Relaxed structures: NiVO4

A uniaxial stress strained NiVO4 along [010]. Positive strain is tensile. The atoms and the rest of the lattice relaxed, so that the only stress is the imposed one.

NiVO4 (P2/c), -0.75% uniaxial strain along [010], spin-polarized, relaxed in r2SCAN (VASP):
{"group": "P2/c", "cell": {"a": 4.323, "b": 5.333, "c": 4.802, "beta": 90.97}, "sites": [["Ni", "2e", 0, 0.1488, 0.75], ["O", "4g", 0.2374, 0.1169, 0.4085], ["O", "4g", 0.2729, 0.3846, 0.9257], ["V", "2f", 0.5, 0.3281, 0.25]]}

NiVO4 (P2/c), -0.75% uniaxial strain along [010], spin-polarized, relaxed in PBEsol (VASP):
{"group": "P2/c", "cell": {"a": 4.282, "b": 5.314, "c": 4.779, "beta": 90.3}, "sites": [["Ni", "2e", 0, 0.1456, 0.75], ["O", "4g", 0.2362, 0.1176, 0.4124], ["O", "4g", 0.2697, 0.3831, 0.9247], ["V", "2f", 0.5, 0.3355, 0.25]]}

NiVO4 (P2/c), -1.5% uniaxial strain along [010], spin-polarized, relaxed in r2SCAN (VASP):
{"group": "P2/c", "cell": {"a": 4.336, "b": 5.293, "c": 4.812, "beta": 91.05}, "sites": [["Ni", "2e", 0, 0.1488, 0.75], ["O", "4g", 0.2372, 0.1165, 0.408], ["O", "4g", 0.2732, 0.3842, 0.9257], ["V", "2f", 0.5, 0.3282, 0.25]]}

NiVO4 (P2/c), -1.5% uniaxial strain along [010], spin-polarized, relaxed in PBEsol (VASP):
{"group": "P2/c", "cell": {"a": 4.298, "b": 5.274, "c": 4.787, "beta": 90.29}, "sites": [["Ni", "2e", 0, 0.1457, 0.75], ["O", "4g", 0.2358, 0.1173, 0.4125], ["O", "4g", 0.2702, 0.3827, 0.925], ["V", "2f", 0.5, 0.3356, 0.25]]}

NiVO4 (P2/c), -2.25% uniaxial strain along [010], spin-polarized, relaxed in r2SCAN (VASP):
{"group": "P2/c", "cell": {"a": 4.351, "b": 5.253, "c": 4.821, "beta": 91.1}, "sites": [["Ni", "2e", 0, 0.1488, 0.75], ["O", "4g", 0.2369, 0.1161, 0.4077], ["O", "4g", 0.2736, 0.3839, 0.9257], ["V", "2f", 0.5, 0.3282, 0.25]]}

NiVO4 (P2/c), -2.25% uniaxial strain along [010], spin-polarized, relaxed in PBEsol (VASP):
{"group": "P2/c", "cell": {"a": 4.315, "b": 5.234, "c": 4.794, "beta": 90.28}, "sites": [["Ni", "2e", 0, 0.1459, 0.75], ["O", "4g", 0.2353, 0.1171, 0.4126], ["O", "4g", 0.2708, 0.3823, 0.9253], ["V", "2f", 0.5, 0.3355, 0.25]]}

NiVO4 (P2/c), -2.25% uniaxial strain along [010], other dimensions held, spin-polarized, relaxed in r2SCAN (VASP):
{"group": "P2/c", "cell": {"a": 4.311, "b": 5.253, "c": 4.793, "beta": 90.91}, "sites": [["Ni", "2e", 0, 0.1488, 0.75], ["O", "4g", 0.2374, 0.1157, 0.409], ["O", "4g", 0.2714, 0.3847, 0.9256], ["V", "2f", 0.5, 0.3294, 0.25]]}

NiVO4 (P2/c), -2.25% uniaxial strain along [010], other dimensions held, spin-polarized, relaxed in PBEsol (VASP):
{"group": "P2/c", "cell": {"a": 4.266, "b": 5.234, "c": 4.773, "beta": 90.31}, "sites": [["Ni", "2e", 0, 0.1455, 0.75], ["O", "4g", 0.2365, 0.1165, 0.4135], ["O", "4g", 0.2679, 0.3832, 0.9248], ["V", "2f", 0.5, 0.337, 0.25]]}
